CdMg4O5 (I-4m2)

This crystal was built from CdZn4O5 (I-4m2; itself made from ZnO by substitution) by replacing Zn by Mg.

VASP relaxed the cell in r2SCAN, with PBE PAW potentials (O, Mg, Cd), a 520 eV cutoff, Gaussian smearing of 0.1 eV. That geometry also served for the hybrid HSEsol (VASP). A copy was also relaxed with PBEsol (VASP) and the machine-learned potential PET-OMat-S.

Computing times, on virtual CPUs of a shared Intel Xeon server
Method | k-points | One run
r2SCAN (VASP) | 9×9×9 | 2.8 min on 6 CPUs
PBEsol (VASP) | 9×9×9 | 1.9 min on 2 CPUs
HSEsol (VASP) | 5×5×5 | 7.5 min on 16 CPUs
PET-OMat-S | n/a | under 1 s on 1 CPU
One run is the wall time to compute the 10-atom cell from scratch, at fixed geometry with those k-points, plus any analysis of its bands, orbitals and charges, which differs between methods.

Band gap (eV): r2SCAN gives 2.35, HSEsol gives 3.26, PBEsol gives 1.81
Formation energy (eV/atom): r2SCAN gives −2.537, PBEsol gives −2.336
Volume per atom (Å³): r2SCAN gives 12.65, PBEsol gives 12.71, PET-OMat-S gives 13.13
Bulk modulus (GPa): PET-OMat-S gives 109
Harmonic-mean electron mass (m_e): r2SCAN gives 0.409, PBEsol gives 0.339

In r2SCAN the gap is direct; the valence edge is mainly O p; the conduction edge is mainly O p, Cd s and O s.

At 0 K, PET-OMat-S finds no imaginary vibration in a supercell of 40 atoms.

Tetragonal, I-4m2 (No. 119), with a = 3.285 Å, c = 23.442 Å
O 4f (0, 1/2, 0.0621), 4f (1/2, 0, 0.1557), 2c (0, 1/2, 1/4)
Mg 4e (0, 0, 0.3916), 4e (0, 0, 0.2028)
Cd 2a (0, 0, 0)

Mg has 4 O at 1.97 to 1.98 Å; Cd has 4 O at 2.19 Å.